Relaxed structures: In3Ga2P3As2

Hydrostatic pressure was applied to In3Ga2P3As2. The atoms and the lattice relaxed at each pressure.

In3Ga2P3As2 (R3m), at 1 GPa, relaxed in PBEsol:
{"group": "R3m", "cell": {"a": 4.072, "c": 50.082}, "sites": [["As", "3a", 0, 0, 0.0489], ["As", "3a", 0, 0, 0.4461], ["Ga", "3a", 0, 0, 0.0001], ["Ga", "3a", 0, 0, 0.3976], ["In", "3a", 0, 0, 0.2009], ["In", "3a", 0, 0, 0.6024], ["In", "3a", 0, 0, 0.7995], ["P", "3a", 0, 0, 0.2513], ["P", "3a", 0, 0, 0.6531], ["P", "3a", 0, 0, 0.8499]]}

In3Ga2P3As2 (R3m), at 2 GPa, relaxed in PBEsol:
{"group": "R3m", "cell": {"a": 4.053, "c": 49.87}, "sites": [["As", "3a", 0, 0, 0.0489], ["As", "3a", 0, 0, 0.4461], ["Ga", "3a", 0, 0, 0.0001], ["Ga", "3a", 0, 0, 0.3976], ["In", "3a", 0, 0, 0.2009], ["In", "3a", 0, 0, 0.6025], ["In", "3a", 0, 0, 0.7995], ["P", "3a", 0, 0, 0.2513], ["P", "3a", 0, 0, 0.6532], ["P", "3a", 0, 0, 0.8498]]}

In3Ga2P3As2 (R3m), at 3 GPa, relaxed in PBEsol:
{"group": "R3m", "cell": {"a": 4.035, "c": 49.675}, "sites": [["As", "3a", 0, 0, 0.0489], ["As", "3a", 0, 0, 0.446], ["Ga", "3a", 0, 0, 0.0001], ["Ga", "3a", 0, 0, 0.3975], ["In", "3a", 0, 0, 0.201], ["In", "3a", 0, 0, 0.6025], ["In", "3a", 0, 0, 0.7996], ["P", "3a", 0, 0, 0.2514], ["P", "3a", 0, 0, 0.6532], ["P", "3a", 0, 0, 0.8498]]}

In3Ga2P3As2 (R3m), at 4 GPa, relaxed in PBEsol:
{"group": "R3m", "cell": {"a": 4.018, "c": 49.49}, "sites": [["As", "3a", 0, 0, 0.0489], ["As", "3a", 0, 0, 0.4459], ["Ga", "3a", 0, 0, 0.0001], ["Ga", "3a", 0, 0, 0.3975], ["In", "3a", 0, 0, 0.201], ["In", "3a", 0, 0, 0.6026], ["In", "3a", 0, 0, 0.7996], ["P", "3a", 0, 0, 0.2514], ["P", "3a", 0, 0, 0.6533], ["P", "3a", 0, 0, 0.8498]]}
